Monoclinic Y3Co2Pb3 from first principles

Y3Co2Pb3 was built from Y3Co2Sn3 (C2/m) by replacing Sn by Pb.

Method
r2SCAN: meta-GGA DFT (VASP), gave the structure
HSE06: hybrid DFT (VASP), at the r2SCAN geometry
PBEsol: plane-wave DFT (VASP), relaxed for itself
MACE-MPA-0: machine-learned potential, relaxed for itself

Computing times, on virtual CPUs of a shared Intel Xeon server
Method | k-points | One run
r2SCAN (VASP) | 8×7×8 | not given
r2SCAN (GPAW) | 8×7×8 | 18 min on 8 CPUs
PBEsol (VASP) | 8×7×8 | not given
MS1 (VASP) | 8×7×8 | not given
HSE06 (VASP) | 8×6×8 | not given
MACE-MPA-0 | n/a | under 1 s on 1 CPU
One run is the wall time to compute the 8-atom cell from scratch, at fixed geometry with those k-points, plus any analysis of its bands, orbitals and charges, which differs between methods. HSE06 (VASP) takes its exact exchange from every second k-point along each axis.

The properties listed below are for a state with no moment on Co. HSE06 tends to make a metal's bands too wide and its moments too large, so a GGA is often nearer to measurement. The density of states is a broadened average over interpolated bands, and can be 20% or more from the value at the Fermi level itself.

Properties
Formation energy (eV/atom): r2SCAN gives −0.314, PBEsol gives −0.340, MACE-MPA-0 gives −0.280
Volume per atom (Å³): r2SCAN gives 23.43, PBEsol gives 22.69, MACE-MPA-0 gives 23.86
Bulk modulus (GPa): MACE-MPA-0 gives 65
Density of states at E_F (states/eV per atom): r2SCAN gives 0.64, HSE06 gives 0.43, PBEsol gives 0.70

It has no band gap in r2SCAN, and the states at the Fermi level are mainly Co d and Y d. It has none in HSE06 either.

Stability
At 0 K, MACE-MPA-0 finds no imaginary vibration in a supercell of 32 atoms.

Structure
The crystal is monoclinic (C2/m). Its primitive cell in extended XYZ format, in Å:
8
Lattice="-4.3297 0 0 0 -0.9069 5.0311 2.1649 8.6042 -0.003" pbc="T T T"
Co 0 3.77 0.589
Co -2.165 3.928 4.439
Y 0 0 0
Y 0 2.448 2.991
Y -2.165 5.249 2.037
Pb -2.165 -0.453 2.516
Pb 0 5.35 4.635
Pb -2.165 2.347 0.393